Relaxed structures: TiPt3

In TiPt3, one Ti atom in 8 (site 2 of 2) was replaced by Na, Cd or Sn. All runs used one cell of 32 atoms, in which the atoms and the lattice relaxed.

Na substituting for Ti (site 2 of 2) in TiPt3 (P63/mmc), 1 in 8, relaxed in r2SCAN:
{"group": "P-6m2", "cell": {"a": 5.553, "c": 18.078}, "sites": [["Na", "1a", 0, 0, 0], ["Pt", "3j", 0.0038, 0.5019, 0], ["Pt", "3k", 0.0012, 0.5006, 0.5], ["Pt", "6n", 0.1667, 0.3333, 0.3757], ["Pt", "6n", 0.1686, 0.3373, 0.1278], ["Pt", "6n", 0.3324, 0.1662, 0.2513], ["Ti", "1b", 0, 0, 0.5], ["Ti", "2h", "1/3", "2/3", 0.2458], ["Ti", "2i", "2/3", "1/3", 0.1206], ["Ti", "2i", "2/3", "1/3", 0.3743]]}

Na substituting for Ti (site 2 of 2) in TiPt3 (P63/mmc), 1 in 8, relaxed in PBEsol:
{"group": "P-6m2", "cell": {"a": 5.523, "c": 17.974}, "sites": [["Na", "1a", 0, 0, 0], ["Pt", "3j", 0.0039, 0.5019, 0], ["Pt", "3k", 0.0013, 0.5007, 0.5], ["Pt", "6n", 0.1667, 0.3333, 0.3756], ["Pt", "6n", 0.1686, 0.3372, 0.1277], ["Pt", "6n", 0.3322, 0.1661, 0.2512], ["Ti", "1b", 0, 0, 0.5], ["Ti", "2h", "1/3", "2/3", 0.2462], ["Ti", "2i", "2/3", "1/3", 0.1209], ["Ti", "2i", "2/3", "1/3", 0.3744]]}

Na substituting for Ti (site 2 of 2) in TiPt3 (P63/mmc), 1 in 8, relaxed in HSE06:
{"group": "P-6m2", "cell": {"a": 5.536, "c": 18.022}, "sites": [["Na", "1a", 0, 0, 0], ["Pt", "3j", 0.0041, 0.502, 0], ["Pt", "3k", 0.0013, 0.5007, 0.5], ["Pt", "6n", 0.1666, 0.3332, 0.3757], ["Pt", "6n", 0.1687, 0.3375, 0.128], ["Pt", "6n", 0.3322, 0.1661, 0.2514], ["Ti", "1b", 0, 0, 0.5], ["Ti", "2h", "1/3", "2/3", 0.2455], ["Ti", "2i", "2/3", "1/3", 0.1208], ["Ti", "2i", "2/3", "1/3", 0.3744]]}

Cd substituting for Ti (site 2 of 2) in TiPt3 (P63/mmc), 1 in 8, relaxed in r2SCAN:
{"group": "P-6m2", "cell": {"a": 5.566, "c": 18.107}, "sites": [["Cd", "1a", 0, 0, 0], ["Pt", "3j", 0.0025, 0.5013, 0], ["Pt", "3k", 0.001, 0.5005, 0.5], ["Pt", "6n", 0.1665, 0.333, 0.3761], ["Pt", "6n", 0.1695, 0.339, 0.1292], ["Pt", "6n", 0.3328, 0.1664, 0.2519], ["Ti", "1b", 0, 0, 0.5], ["Ti", "2h", "1/3", "2/3", 0.2475], ["Ti", "2i", "2/3", "1/3", 0.1232], ["Ti", "2i", "2/3", "1/3", 0.3749]]}

Cd substituting for Ti (site 2 of 2) in TiPt3 (P63/mmc), 1 in 8, relaxed in PBEsol:
{"group": "P-6m2", "cell": {"a": 5.534, "c": 18.003}, "sites": [["Cd", "1a", 0, 0, 0], ["Pt", "3j", 0.0026, 0.5013, 0], ["Pt", "3k", 0.0012, 0.5006, 0.5], ["Pt", "6n", 0.1665, 0.3331, 0.376], ["Pt", "6n", 0.1694, 0.3389, 0.1289], ["Pt", "6n", 0.3325, 0.1662, 0.2517], ["Ti", "1b", 0, 0, 0.5], ["Ti", "2h", "1/3", "2/3", 0.2478], ["Ti", "2i", "2/3", "1/3", 0.1235], ["Ti", "2i", "2/3", "1/3", 0.3749]]}

Cd substituting for Ti (site 2 of 2) in TiPt3 (P63/mmc), 1 in 8, relaxed in HSE06:
{"group": "P-6m2", "cell": {"a": 5.55, "c": 18.043}, "sites": [["Cd", "1a", 0, 0, 0], ["Pt", "3j", 0.0027, 0.5014, 0], ["Pt", "3k", 0.0012, 0.5006, 0.5], ["Pt", "6n", 0.1665, 0.3329, 0.3761], ["Pt", "6n", 0.1696, 0.3392, 0.1293], ["Pt", "6n", 0.3326, 0.1663, 0.252], ["Ti", "1b", 0, 0, 0.5], ["Ti", "2h", "1/3", "2/3", 0.2471], ["Ti", "2i", "2/3", "1/3", 0.1231], ["Ti", "2i", "2/3", "1/3", 0.3748]]}

Sn substituting for Ti (site 2 of 2) in TiPt3 (P63/mmc), 1 in 8, relaxed in r2SCAN:
{"group": "P-6m2", "cell": {"a": 5.569, "c": 18.151}, "sites": [["Pt", "3j", 0.5, 0.0001, 0], ["Pt", "3k", 0.0003, 0.5001, 0.5], ["Pt", "6n", 0.1666, 0.3331, 0.376], ["Pt", "6n", 0.1694, 0.3388, 0.1291], ["Pt", "6n", 0.3334, 0.1667, 0.252], ["Sn", "1a", 0, 0, 0], ["Ti", "1b", 0, 0, 0.5], ["Ti", "2h", "1/3", "2/3", 0.2496], ["Ti", "2i", "2/3", "1/3", 0.1285], ["Ti", "2i", "2/3", "1/3", 0.376]]}

Sn substituting for Ti (site 2 of 2) in TiPt3 (P63/mmc), 1 in 8, relaxed in PBEsol:
{"group": "P-6m2", "cell": {"a": 5.538, "c": 18.056}, "sites": [["Pt", "3j", 0, 0.5, 0], ["Pt", "3k", 0.0005, 0.5003, 0.5], ["Pt", "6n", 0.1666, 0.3331, 0.3761], ["Pt", "6n", 0.1695, 0.3389, 0.1292], ["Pt", "6n", 0.3331, 0.1666, 0.252], ["Sn", "1a", 0, 0, 0], ["Ti", "1b", 0, 0, 0.5], ["Ti", "2h", "1/3", "2/3", 0.2499], ["Ti", "2i", "2/3", "1/3", 0.1282], ["Ti", "2i", "2/3", "1/3", 0.3759]]}

Sn substituting for Ti (site 2 of 2) in TiPt3 (P63/mmc), 1 in 8, relaxed in HSE06:
{"group": "P-6m2", "cell": {"a": 5.556, "c": 18.066}, "sites": [["Pt", "3j", 0.0004, 0.5002, 0], ["Pt", "3k", 0.0003, 0.5001, 0.5], ["Pt", "6n", 0.1666, 0.3331, 0.376], ["Pt", "6n", 0.1694, 0.3389, 0.1289], ["Pt", "6n", 0.3334, 0.1667, 0.2519], ["Sn", "1a", 0, 0, 0], ["Ti", "1b", 0, 0, 0.5], ["Ti", "2h", "1/3", "2/3", 0.2494], ["Ti", "2i", "2/3", "1/3", 0.1291], ["Ti", "2i", "2/3", "1/3", 0.3762]]}
